Relaxed structures: Ag5Pb2O6

In Ag5Pb2O6, one Pb atom in 4 was replaced by Ga, In or Bi. All runs used one cell of 26 atoms, in which the atoms and the lattice relaxed.

Ga substituting for Pb in Ag5Pb2O6 (P-31m), 1 in 4, relaxed in r2SCAN:
{"group": "P312", "cell": {"a": 5.812, "c": 12.82}, "sites": [["Ag", "2h", "1/3", "2/3", 0.1204], ["Ag", "2h", "1/3", "2/3", 0.3447], ["Ag", "6l", 0.3308, 0.1634, 0.2446], ["Ga", "1a", 0, 0, 0], ["O", "6l", 0.3086, 0.0412, 0.9114], ["O", "6l", 0.334, 0.0451, 0.4022], ["Pb", "1b", 0, 0, 0.5], ["Pb", "1e", "2/3", "1/3", 0], ["Pb", "1f", "2/3", "1/3", 0.5]]}

Ga substituting for Pb in Ag5Pb2O6 (P-31m), 1 in 4, relaxed in PBEsol:
{"group": "P312", "cell": {"a": 5.785, "c": 12.727}, "sites": [["Ag", "2h", "1/3", "2/3", 0.1195], ["Ag", "2h", "1/3", "2/3", 0.3398], ["Ag", "6l", 0.3307, 0.1641, 0.2449], ["Ga", "1a", 0, 0, 0], ["O", "6l", 0.3078, 0.0381, 0.9105], ["O", "6l", 0.3342, 0.0409, 0.4008], ["Pb", "1b", 0, 0, 0.5], ["Pb", "1e", "2/3", "1/3", 0], ["Pb", "1f", "2/3", "1/3", 0.5]]}

Bi substituting for Pb in Ag5Pb2O6 (P-31m), 1 in 4, relaxed in r2SCAN:
{"group": "P312", "cell": {"a": 5.997, "c": 12.851}, "sites": [["Ag", "2h", "1/3", "2/3", 0.1373], ["Ag", "2h", "1/3", "2/3", 0.3669], ["Ag", "6l", 0.3364, 0.1676, 0.7496], ["Bi", "1a", 0, 0, 0], ["O", "6l", 0.3318, 0.0431, 0.4045], ["O", "6l", 0.349, 0.0489, 0.9026], ["Pb", "1b", 0, 0, 0.5], ["Pb", "1e", "2/3", "1/3", 0], ["Pb", "1f", "2/3", "1/3", 0.5]]}

Bi substituting for Pb in Ag5Pb2O6 (P-31m), 1 in 4, relaxed in PBEsol:
{"group": "P312", "cell": {"a": 5.956, "c": 12.791}, "sites": [["Ag", "2h", "1/3", "2/3", 0.1416], ["Ag", "2h", "1/3", "2/3", 0.3644], ["Ag", "6l", 0.3363, 0.1672, 0.7495], ["Bi", "1a", 0, 0, 0], ["O", "6l", 0.3319, 0.0402, 0.4031], ["O", "6l", 0.3466, 0.0455, 0.9014], ["Pb", "1b", 0, 0, 0.5], ["Pb", "1e", "2/3", "1/3", 0], ["Pb", "1f", "2/3", "1/3", 0.5]]}
